Relaxed structures: Ba2EuNbO6

In Ba2EuNbO6, one Nb atom in 4 was replaced by Mo or Ta. All runs used one cell of 40 atoms, in which the atoms and the lattice relaxed.

Ba2EuNbO6 (I4/m), spin-polarized, relaxed in PBEsol:
{"group": "I4/m", "cell": {"a": 5.946, "c": 8.553}, "sites": [["Ba", "4d", 0, 0.5, 0.25], ["Eu", "2a", 0, 0, 0], ["Nb", "2b", 0, 0, 0.5], ["O", "4e", 0, 0, 0.2665], ["O", "8h", 0.1879, 0.2777, 0.5]]}

Mo substituting for Nb in Ba2EuNbO6 (I4/m), 1 in 4, spin-polarized, relaxed in PBEsol:
{"group": "I4/m", "cell": {"a": 8.41, "c": 17.122}, "sites": [["Ba", "16i", 0.2482, 0.2486, 0.3743], ["Eu", "4c", 0, 0.5, 0], ["Eu", "4e", 0, 0, 0.2494], ["Mo", "2a", 0, 0, 0], ["Nb", "2b", 0, 0, 0.5], ["Nb", "4d", 0, 0.5, 0.25], ["O", "4e", 0, 0, 0.1127], ["O", "4e", 0, 0, 0.3831], ["O", "8g", 0, 0.5, 0.1333], ["O", "8h", 0.0433, 0.2253, 0], ["O", "8h", 0.0472, 0.2322, 0.5], ["O", "16i", 0.0479, 0.7322, 0.2492]]}

Ta substituting for Nb in Ba2EuNbO6 (I4/m), 1 in 4, spin-polarized, relaxed in PBEsol:
{"group": "I4/m", "cell": {"a": 8.412, "c": 17.105}, "sites": [["Ba", "16i", 0.2496, 0.2497, 0.3749], ["Eu", "4c", 0, 0.5, 0], ["Eu", "4e", 0, 0, 0.2498], ["Nb", "2b", 0, 0, 0.5], ["Nb", "4d", 0, 0.5, 0.25], ["O", "4e", 0, 0, 0.1167], ["O", "4e", 0, 0, 0.3832], ["O", "8g", 0, 0.5, 0.1333], ["O", "8h", 0.0446, 0.2328, 0.5], ["O", "8h", 0.045, 0.2327, 0], ["O", "16i", 0.0447, 0.7328, 0.25], ["Ta", "2a", 0, 0, 0]]}
